Relaxed structures: CePtGa3

In CePtGa3, every Ce atom was replaced by Y, Pr or Sm. Each began in the structure of CePtGa3, and the atoms and the lattice relaxed within its symmetry.

CePtGa3 (I-4m2), spin-polarized, unstable to distortion according to a learned potential, relaxed in PBEsol (our DFT code):
{"group": "I-4m2", "cell": {"a": 4.155, "c": 10.611}, "sites": [["Ce", "2a", 0, 0, 0], ["Ga", "2d", 0, 0.5, 0.75], ["Ga", "4e", 0, 0, 0.386], ["Pt", "2c", 0, 0.5, 0.25]]}

CePtGa3 (I-4m2), spin-polarized, unstable to distortion according to a learned potential, relaxed in WC (GPAW):
{"group": "I-4m2", "cell": {"a": 4.169, "c": 10.686}, "sites": [["Ce", "2a", 0, 0, 0], ["Ga", "2d", 0, 0.5, 0.75], ["Ga", "4e", 0, 0, 0.3861], ["Pt", "2c", 0, 0.5, 0.25]]}

YPtGa3 (I-4m2), relaxed in WC (GPAW):
{"group": "I-4m2", "cell": {"a": 4.061, "c": 10.909}, "sites": [["Ga", "2d", 0, 0.5, 0.75], ["Ga", "4e", 0, 0, 0.3898], ["Pt", "2c", 0, 0.5, 0.25], ["Y", "2a", 0, 0, 0]]}

YPtGa3 (I-4m2), relaxed in PBE (CP2K):
{"group": "I-4m2", "cell": {"a": 4.115, "c": 10.984}, "sites": [["Ga", "2d", 0, 0.5, 0.75], ["Ga", "4e", 0, 0, 0.3897], ["Pt", "2c", 0, 0.5, 0.25], ["Y", "2a", 0, 0, 0]]}

PrPtGa3 (I-4m2), spin-polarized, relaxed in PBEsol (our DFT code):
{"group": "I-4m2", "cell": {"a": 4.137, "c": 10.778}, "sites": [["Ga", "2d", 0, 0.5, 0.75], ["Ga", "4e", 0, 0, 0.3863], ["Pr", "2a", 0, 0, 0], ["Pt", "2c", 0, 0.5, 0.25]]}

SmPtGa3 (I-4m2), spin-polarized, not the ground state, relaxed in PBEsol (our DFT code):
{"group": "I-4m2", "cell": {"a": 4.141, "c": 10.839}, "sites": [["Ga", "2d", 0, 0.5, 0.75], ["Ga", "4e", 0, 0, 0.3857], ["Pt", "2c", 0, 0.5, 0.25], ["Sm", "2a", 0, 0, 0]]}
